Computed properties of GaPbS (R-3m)

GaPbS was modelled from GaGeS (R-3m) by replacing Ge by Pb.

How was it computed?
Quantum ESPRESSO relaxed the cell in rev-vdW-DF2, with PseudoDojo 0.4.1 norm-conserving PBE pseudopotentials, cutoffs of 80 Ry for the orbitals and 320 Ry for the density, and Gaussian smearing of 0.1 eV. A copy was also relaxed with r2SCAN+rVV10 (VASP) and optPBE-vdW (VASP).

Computing times, on virtual CPUs of a shared Intel Xeon server
Method | k-points | One run
rev-vdW-DF2 (Quantum ESPRESSO) | 11×11×11 | 3.2 min on 16 CPUs
optPBE-vdW (VASP) | 11×11×11 | not given
r2SCAN+rVV10 (VASP) | 11×11×11 | not given
HSE06 (VASP) | 6×6×6 | not given
One run is the wall time to compute the 6-atom cell from scratch, at fixed geometry with those k-points, plus any analysis of its bands, orbitals and charges, which differs between methods.

An atom moved by 1.0 Å as the cell relaxed, so its bonds may not be those that it was built with. The cell's proportions changed by 39% as it relaxed. The formation energy's elemental references include the S8 molecule. optPBE-vdW is a nonlocal van der Waals functional whose exchange was fitted to molecular dimers. The density of states is a broadened average over interpolated bands, and can be 20% or more from the value at the Fermi level itself.

Where are the atoms?
The crystal is trigonal (R-3m). Its primitive cell in extended XYZ format, in Å:
6
Lattice="-3.5516 0 0 1.7758 -3.0758 0 1.7758 1.0253 14.0572" pbc="T T T"
S 0 0 5.555
S 0 -2.051 8.502
Ga 0 0 9.637
Ga 0 -2.051 4.42
Pb 0 0 12.483
Pb 0 -2.051 1.574

What does the calculation predict?
Property | Method and value
Formation energy (eV/atom) | rev-vdW-DF2 gives −0.348, r2SCAN+rVV10 gives −0.392, optPBE-vdW gives −0.368
Volume per atom (Å³) | rev-vdW-DF2 gives 25.59, r2SCAN+rVV10 gives 25.19, optPBE-vdW gives 26.69
Density of states at E_F (states/eV per atom) | rev-vdW-DF2 gives 0.58, r2SCAN+rVV10 gives 0.57, optPBE-vdW gives 0.61
Highest phonon at Γ (cm⁻¹) | rev-vdW-DF2 gives 328

It has no band gap in rev-vdW-DF2, and the states at the Fermi level are mainly Pb p and S p.

What is known of its stability?
At 0 K, rev-vdW-DF2 finds a vibration that is very soft or unstable.